Relaxed structures: LiInPb2O6

One point defect at a time was put into LiInPb2O6: Pb vacancy (site 2 of 2); In-on-Pb antisite (site 2 of 2). The perfect cell has 30 atoms. Its lattice was held, and the atoms relaxed.

A neutral Pb vacancy (site 2 of 2) in LiInPb2O6 (R3), 30-atom cell, spin-polarized, relaxed in r2SCAN:
29
Lattice="5.5116 0 0 -2.7558 -4.7732 0 0 0 -14.6111" pbc="T T T"
O 1.994 -3.015 -13.771
O 4.37 -1.539 -13.771
O 1.904 -0.219 -13.771
Pb 0 -3.182 -13.068
In 2.756 -1.591 -12.209
O 0.589 -4.528 -11.307
O -1.46 -3.019 -11.307
O 0.872 -1.999 -11.307
Li 0 -3.182 -9.725
O -0.961 -4.685 -8.809
O 1.782 -3.263 -8.809
O -0.821 -1.598 -8.809
Pb 2.756 -1.591 -7.942
In 0 0 -7.614
O 3.539 -3.093 -6.46
O 1.064 -1.518 -6.46
O 3.665 -0.162 -6.46
Pb 0 -3.182 -5.652
Li 2.756 -1.591 -4.828
O -0.788 -4.603 -4.023
O 1.625 -3.154 -4.023
O -0.837 -1.789 -4.023
Pb 0 0 -3.242
In 0 -3.182 -2.521
O 1.115 -4.75 -1.607
O -1.915 -3.364 -1.607
O 0.8 -1.433 -1.607
Pb 2.756 -1.591 -0.769
Li 0 0 -0.075

A neutral Pb vacancy (site 2 of 2) in LiInPb2O6 (R3), 30-atom cell, spin-polarized, relaxed in PBEsol:
29
Lattice="5.5161 0 0 -2.758 -4.777 0 0 0 -14.5962" pbc="T T T"
O 1.983 -3.015 -13.78
O 4.378 -1.552 -13.78
O 1.913 -0.21 -13.78
Pb 0 -3.185 -12.978
In 2.758 -1.592 -12.22
O 0.428 -4.548 -11.241
O -1.395 -2.874 -11.241
O 0.966 -2.132 -11.241
Li 0 -3.185 -9.734
O -0.955 -4.668 -8.782
O 1.762 -3.271 -8.782
O -0.807 -1.616 -8.782
Pb 2.758 -1.592 -7.966
In 0 0 -7.613
O 3.538 -3.093 -6.467
O 1.069 -1.518 -6.467
O 3.667 -0.167 -6.467
Pb 0 -3.185 -5.644
Li 2.758 -1.592 -4.811
O -0.783 -4.611 -4.04
O 1.627 -3.15 -4.04
O -0.844 -1.793 -4.04
Pb 0 0 -3.239
In 0 -3.185 -2.518
O 1.125 -4.754 -1.627
O -1.921 -3.374 -1.627
O 0.797 -1.426 -1.627
Pb 2.758 -1.592 -0.769
Li 0 0 -0.062

A neutral In-on-Pb antisite (site 2 of 2) in LiInPb2O6 (R3), 30-atom cell, spin-polarized, relaxed in r2SCAN:
30
Lattice="5.5116 0 0 -2.7558 -4.7732 0 0 0 -14.6111" pbc="T T T"
Li 0 0 -14.573
O 1.941 -2.999 -13.77
O 4.383 -1.593 -13.77
O 1.944 -0.181 -13.77
Pb 0 -3.182 -12.854
In 2.756 -1.591 -12.203
O 0.834 -4.619 -11.362
O -1.661 -3.186 -11.362
O 0.828 -1.741 -11.362
In 0 0 -10.457
Li 0 -3.182 -9.724
O -1.129 -4.773 -8.908
O 1.942 -3.365 -8.908
O -0.813 -1.409 -8.908
Pb 2.756 -1.591 -8.06
In 0 0 -7.394
O 3.568 -3.03 -6.489
O 1.103 -1.575 -6.489
O 3.596 -0.168 -6.489
Pb 0 -3.182 -5.597
Li 2.756 -1.591 -4.864
O -0.805 -4.596 -4.032
O 1.627 -3.172 -4.032
O -0.822 -1.778 -4.032
Pb 0 0 -3.176
In 0 -3.182 -2.487
O 1.107 -4.767 -1.621
O -1.926 -3.348 -1.621
O 0.819 -1.431 -1.621
Pb 2.756 -1.591 -0.711

A neutral In-on-Pb antisite (site 2 of 2) in LiInPb2O6 (R3), 30-atom cell, spin-polarized, relaxed in PBEsol:
30
Lattice="5.5161 0 0 -2.758 -4.777 0 0 0 -14.5962" pbc="T T T"
Li 0 0 -14.567
O 1.953 -3.008 -13.753
O 4.387 -1.582 -13.753
O 1.935 -0.187 -13.753
Pb 0 -3.185 -12.848
In 2.758 -1.592 -12.186
O 0.826 -4.62 -11.34
O -1.656 -3.183 -11.34
O 0.83 -1.752 -11.34
In 0 0 -10.454
Li 0 -3.185 -9.724
O -1.131 -4.766 -8.903
O 1.935 -3.374 -8.903
O -0.804 -1.415 -8.903
Pb 2.758 -1.592 -8.066
In 0 0 -7.391
O 3.557 -3.028 -6.476
O 1.115 -1.567 -6.476
O 3.602 -0.182 -6.476
Pb 0 -3.185 -5.6
Li 2.758 -1.592 -4.872
O -0.797 -4.605 -4.028
O 1.628 -3.165 -4.028
O -0.832 -1.785 -4.028
Pb 0 0 -3.179
In 0 -3.185 -2.486
O 1.117 -4.762 -1.609
O -1.924 -3.364 -1.609
O 0.807 -1.429 -1.609
Pb 2.758 -1.592 -0.711
